Relaxed structures: ZrSiS

In ZrSiS, one S atom in 8 was replaced by Cl or Se. All runs used one cell of 24 atoms, in which the atoms and the lattice relaxed.

ZrSiS (P4/nmm), relaxed in PBE (VASP):
{"group": "P4/nmm", "origin": 2, "cell": {"a": 3.558, "c": 8.127}, "sites": [["S", "2c", 0.25, 0.25, 0.6231], ["Si", "2a", 0.25, 0.75, 0], ["Zr", "2c", 0.25, 0.25, 0.269]]}

Cl substituting for S in ZrSiS (P4/nmm), 1 in 8, relaxed in PBE (VASP):
{"group": "I4mm", "cell": {"a": 7.112, "c": 16.353}, "sites": [["Cl", "2a", 0, 0, 0.3109], ["S", "2a", 0, 0, 0.8107], ["S", "4b", 0, 0.5, 0.311], ["S", "8c", 0.2491, 0.2491, 0.1894], ["Si", "8d", 0, 0.2499, 0.4995], ["Si", "8d", 0, 0.2502, 0.0002], ["Zr", "2a", 0, 0, 0.1309], ["Zr", "2a", 0, 0, 0.6332], ["Zr", "4b", 0, 0.5, 0.1336], ["Zr", "8c", 0.2446, 0.2446, 0.8673]]}

Se substituting for S in ZrSiS (P4/nmm), 1 in 8, relaxed in PBE (VASP):
{"group": "I4mm", "cell": {"a": 7.134, "c": 16.363}, "sites": [["S", "2a", 0, 0, 0.8116], ["S", "4b", 0, 0.5, 0.3125], ["S", "8c", 0.2492, 0.2492, 0.6876], ["Se", "2a", 0, 0, 0.3088], ["Si", "8d", 0, 0.2503, 0.4998], ["Si", "8d", 0, 0.2503, 0.0006], ["Zr", "2a", 0, 0, 0.1327], ["Zr", "2a", 0, 0, 0.6332], ["Zr", "4b", 0, 0.5, 0.1343], ["Zr", "8c", 0.2463, 0.2463, 0.8669]]}
